Relaxed structures: Bi2Sb4Se6Te3

Sheets with different numbers of layers were taken from layered Bi2Sb4Se6Te3, stacked as in the bulk. Each sheet stands free in vacuum, and its atoms and in-plane lattice relaxed.

Bi2Sb4Se6Te3 (C2/m), relaxed in r2SCAN+D3(BJ) (VASP):
{"group": "C2/m", "cell": {"a": 19.891, "b": 4.148, "c": 13.772, "beta": 128.88}, "sites": [["Bi", "4i", 0.0385, 0, 0.8632], ["Sb", "4i", 0.1301, 0.5, 0.4676], ["Sb", "4i", 0.2061, 0.5, 0.2021], ["Se", "4i", 0.0458, 0.5, 0.7259], ["Se", "4i", 0.1188, 0, 0.595], ["Se", "4i", 0.2219, 0, 0.081], ["Te", "2b", 0, 0.5, 0], ["Te", "4i", 0.1662, 0, 0.3339]]}

Bi2Sb4Se6Te3 (C2/m), relaxed in LDA (CP2K):
{"group": "C2/m", "cell": {"a": 18.964, "b": 4.136, "c": 13.421, "beta": 127.31}, "sites": [["Bi", "4i", 0.0419, 0, 0.8626], ["Sb", "4i", 0.1261, 0.5, 0.4683], ["Sb", "4i", 0.2088, 0.5, 0.2001], ["Se", "4i", 0.0549, 0.5, 0.7266], ["Se", "4i", 0.1107, 0, 0.596], ["Se", "4i", 0.2281, 0, 0.0761], ["Te", "2b", 0, 0.5, 0], ["Te", "4i", 0.1671, 0, 0.3341]]}

A sheet of Bi2Sb4Se6Te3 (C2/m), 1 layer, relaxed in r2SCAN+D3(BJ) (VASP):
15
Lattice="10.9531 0.0016 0 -0.7796 4.0568 0 0 0 20.2554" pbc="T T F"
Se 1.291 0.248 6.548
Se 8.103 1.557 6.49
Se 4.296 2.929 6.575
Bi 8.983 3.83 8.007
Sb 5.869 1.128 8.054
Sb 1.996 2.487 8.056
Te -0.39 2.028 10.128
Te 6.639 3.379 10.104
Te 3.534 0.679 10.152
Bi 1.191 0.229 12.249
Sb 8.177 1.571 12.2
Sb 4.305 2.931 12.201
Se 5.878 1.13 13.681
Se 8.882 3.81 13.708
Se 2.07 2.501 13.766

A sheet of Bi2Sb4Se6Te3 (C2/m), 1 layer, relaxed in LDA (CP2K):
15
Lattice="10.8552 0.0016 0 -0.7726 4.0204 0 0 0 20.2554" pbc="T T F"
Se 8.044 1.546 6.505
Se 1.268 0.244 6.569
Se 4.257 2.903 6.594
Bi 8.908 3.796 8.024
Sb 5.815 1.118 8.072
Sb 1.97 2.463 8.091
Te 3.505 0.674 10.146
Te -0.386 2.01 10.128
Te 6.578 3.348 10.11
Bi 1.175 0.226 12.232
Sb 8.113 1.559 12.164
Sb 4.267 2.905 12.183
Se 5.826 1.119 13.662
Se 8.815 3.778 13.687
Se 2.039 2.476 13.75

A sheet of Bi2Sb4Se6Te3 (C2/m), 2 layers, relaxed in r2SCAN+D3(BJ) (VASP):
30
Lattice="10.9743 0.0027 0 -0.7807 4.0625 0 0 0 29.8444" pbc="T T F"
Se 8.105 1.558 6.328
Se 1.283 0.247 6.384
Se 4.294 2.931 6.414
Bi 8.982 3.832 7.841
Sb 5.863 1.127 7.888
Sb 1.981 2.487 7.886
Te 6.648 3.384 9.938
Te 3.529 0.678 9.98
Te 10.571 2.031 9.958
Sb 8.177 1.571 12.034
Sb 4.296 2.932 12.011
Bi 1.178 0.226 12.071
Se 5.869 1.128 13.499
Se 8.899 3.816 13.547
Se 2.068 2.504 13.579
Se 3.542 0.681 16.345
Se -0.269 2.055 16.297
Se 6.562 3.367 16.266
Sb 1.234 0.237 17.811
Bi 8.232 1.582 17.773
Sb 4.334 2.939 17.833
Te 5.882 1.13 19.865
Te 1.982 2.487 19.906
Te 9.033 3.842 19.886
Sb 3.547 0.682 21.956
Bi -0.352 2.039 22.003
Sb 6.649 3.384 21.958
Se 4.336 2.94 23.43
Se 1.306 0.251 23.517
Se 8.128 1.562 23.46

A sheet of Bi2Sb4Se6Te3 (C2/m), 2 layers, relaxed in LDA (CP2K):
30
Lattice="10.9041 0.0014 0 -0.7761 4.0388 0 0 0 29.8444" pbc="T T F"
Se 1.271 0.244 6.643
Se 8.066 1.55 6.576
Se 4.274 2.915 6.674
Sb 5.831 1.12 8.138
Bi 8.932 3.81 8.079
Sb 1.964 2.471 8.151
Te 3.52 0.676 10.2
Te 10.501 2.018 10.18
Te 6.614 3.365 10.181
Sb 8.144 1.565 12.234
Sb 4.273 2.915 12.225
Bi 1.171 0.225 12.267
Se 5.83 1.12 13.731
Se 2.03 2.484 13.805
Se 8.879 3.8 13.777
Se 6.544 3.352 16.04
Se 3.52 0.676 16.114
Se -0.305 2.035 16.068
Sb 1.207 0.232 17.611
Bi 8.18 1.572 17.577
Sb 4.301 2.921 17.619
Te 5.83 1.12 19.645
Te 1.96 2.471 19.664
Te 8.977 3.819 19.665
Sb 3.52 0.676 21.706
Sb 6.61 3.364 21.693
Bi -0.358 2.025 21.765
Se 8.079 1.553 23.202
Se 4.3 2.92 23.17
Se 1.284 0.247 23.269
